Relaxed structures: Si2GeSb4

In Si2GeSb4, every Sb atom was replaced by P or As. Each began in the structure of Si2GeSb4, and the atoms and the lattice relaxed within its symmetry.

Si2GeSb4 (P21/m), unstable to distortion according to a learned potential, relaxed in PBE (VASP):
{"group": "P2_1/m", "cell": {"a": 11.006, "b": 4.117, "c": 11.11, "beta": 113.32}, "sites": [["Ge", "2e", 0.1578, 0.75, 0.8156], ["Sb", "2e", 0.0456, 0.25, 0.6336], ["Sb", "2e", 0.3207, 0.75, 0.681], ["Sb", "2e", 0.3656, 0.25, 0.4222], ["Sb", "2e", 0.4025, 0.75, 0.0519], ["Si", "2e", 0.2137, 0.75, 0.4212], ["Si", "2e", 0.4155, 0.25, 0.2061]]}
